Relaxed structures: CaLaRu2O6

In CaLaRu2O6, every Ru atom was replaced by Ti or Ta. Each began in the structure of CaLaRu2O6, and the atoms and the lattice relaxed within its symmetry.

CaLaRu2O6 (Fm-3m), spin-polarized, unstable to distortion according to a learned potential, relaxed in revPBE (VASP):
{"group": "Fm-3m", "cell": {"a": 7.954}, "sites": [["Ca", "4b", 0, 0, 0.5], ["La", "4a", 0, 0, 0], ["O", "24d", 0, 0.25, 0.25], ["Ru", "8c", 0.25, 0.25, 0.25]]}

CaLaRu2O6 (Fm-3m), spin-polarized, unstable to distortion according to a learned potential, relaxed in r2SCAN (our DFT code):
{"group": "Fm-3m", "cell": {"a": 7.854}, "sites": [["Ca", "4b", 0, 0, 0.5], ["La", "4a", 0, 0, 0], ["O", "24d", 0, 0.25, 0.25], ["Ru", "8c", 0.25, 0.25, 0.25]]}

CaLaTi2O6 (Fm-3m), unstable to distortion according to a learned potential, relaxed in revPBE (VASP):
{"group": "Fm-3m", "cell": {"a": 7.895}, "sites": [["Ca", "4b", 0, 0, 0.5], ["La", "4a", 0, 0, 0], ["O", "24d", 0, 0.25, 0.25], ["Ti", "8c", 0.25, 0.25, 0.25]]}

CaLaTi2O6 (Fm-3m), unstable to distortion according to a learned potential, relaxed in r2SCAN (our DFT code):
{"group": "Fm-3m", "cell": {"a": 7.791}, "sites": [["Ca", "4b", 0, 0, 0.5], ["La", "4a", 0, 0, 0], ["O", "24d", 0, 0.25, 0.25], ["Ti", "8c", 0.25, 0.25, 0.25]]}

CaLaTa2O6 (Fm-3m), unstable to distortion according to a learned potential, relaxed in revPBE (VASP):
{"group": "Fm-3m", "cell": {"a": 8.14}, "sites": [["Ca", "4b", 0, 0, 0.5], ["La", "4a", 0, 0, 0], ["O", "24d", 0, 0.25, 0.25], ["Ta", "8c", 0.25, 0.25, 0.25]]}

CaLaTa2O6 (Fm-3m), unstable to distortion according to a learned potential, relaxed in r2SCAN (our DFT code):
{"group": "Fm-3m", "cell": {"a": 8.042}, "sites": [["Ca", "4b", 0, 0, 0.5], ["La", "4a", 0, 0, 0], ["O", "24d", 0, 0.25, 0.25], ["Ta", "8c", 0.25, 0.25, 0.25]]}

CaLaTi2O6 (Fm-3m), held on the lattice of CaLaRu2O6, relaxed in PBE (our DFT code):
{"group": "Fm-3m", "cell": {"a": 7.899}, "sites": [["Ca", "4b", 0, 0, 0.5], ["La", "4a", 0, 0, 0], ["O", "24d", 0, 0.25, 0.25], ["Ti", "8c", 0.25, 0.25, 0.25]]}

CaLaTi2O6 (Fm-3m), held on the lattice of CaLaRu2O6, relaxed in revPBE (VASP):
{"group": "Fm-3m", "cell": {"a": 7.954}, "sites": [["Ca", "4b", 0, 0, 0.5], ["La", "4a", 0, 0, 0], ["O", "24d", 0, 0.25, 0.25], ["Ti", "8c", 0.25, 0.25, 0.25]]}

CaLaTi2O6 (Fm-3m), held on the lattice of CaLaRu2O6, relaxed in r2SCAN (our DFT code):
{"group": "Fm-3m", "cell": {"a": 7.854}, "sites": [["Ca", "4b", 0, 0, 0.5], ["La", "4a", 0, 0, 0], ["O", "24d", 0, 0.25, 0.25], ["Ti", "8c", 0.25, 0.25, 0.25]]}
